Monoclinic BaHCl2 from first principles

BaHCl2 was built from BaHBr2 (P2/m) by replacing Br by Cl.

How was it computed?
We optimised the atoms and lattice with plane-wave r2SCAN in VASP, keeping the symmetry. We then ran G0W0@HSE06 (VASP) on the result. For comparison we relaxed it with PBEsol (VASP) and the machine-learned potential PET-MAD-S 1.6.

Computing times, on virtual CPUs of a shared Intel Xeon server
Method | k-points | One run
r2SCAN (VASP) | 5×5×4 | not given
r2SCAN (GPAW) | 5×5×4 | not given
PBEsol (VASP) | 5×5×4 | not given
rSCAN (Quantum ESPRESSO) | 5×5×4 | 5.7 min on 1 CPU
HSE06 (Quantum ESPRESSO) | 3×3×2 | 2.6 min on 4 CPUs
DSH (VASP) | 3×3×2 | not given
G0W0@HSE06 (VASP) | 2×2×2 | not given
evGW@r2SCAN (VASP) | 2×2×2 | not given
PET-MAD-S 1.6 | n/a | under 1 s on 1 CPU
One run is the wall time to compute the 8-atom cell from scratch, at fixed geometry with those k-points, plus any analysis of its bands, orbitals and charges, which differs between methods. One run of DSH (VASP) leaves out the run for its permittivity.

The G0W0@HSE06 gap is rough, as its basis and k-mesh aren't fully converged.

What does the calculation predict?
Property | r2SCAN | G0W0@HSE06 | PBEsol | PET-MAD-S 1.6
Band gap (eV) | 6.09 | 8.33 | 5.48 | n/a
Formation energy (eV/atom) | −2.194 | n/a | −1.976 | −2.211
Volume per atom (Å³) | 24.97 | n/a | 23.84 | 24.96
Mean static permittivity | n/a | n/a | 8.3 | n/a
Bulk modulus (GPa) | 33 | n/a | 34 | 33
Mean electronic permittivity | n/a | n/a | 3.16 | n/a

In r2SCAN the valence edge is mainly Cl p. evGW@r2SCAN tends to overestimate gaps. The self-consistent evGW@r2SCAN in the program VASP gives a band gap of 8.99 eV.

What is known of its stability?
At 0 K, r2SCAN in the program GPAW finds a vibration that is very soft or unstable, though PBEsol finds no imaginary vibration at the zone centre.

Where are the atoms?
{"space_group": "P2/m (No. 10)", "abc_angstrom": [5.183, 5.226, 7.377], "angles": [90, 90.7, 90], "sites": [["H", "2m", 0.0556, 0, 0.5323], ["Cl", "2m", 0.5038, 0, 0.249], ["Cl", "2n", 0.0015, 0.5, 0.7536], ["Ba", "1a", 0, 0, 0], ["Ba", "1h", 0.5, 0.5, 0.5]]}

Ba has 8 Cl at 3.17 to 3.21 Å.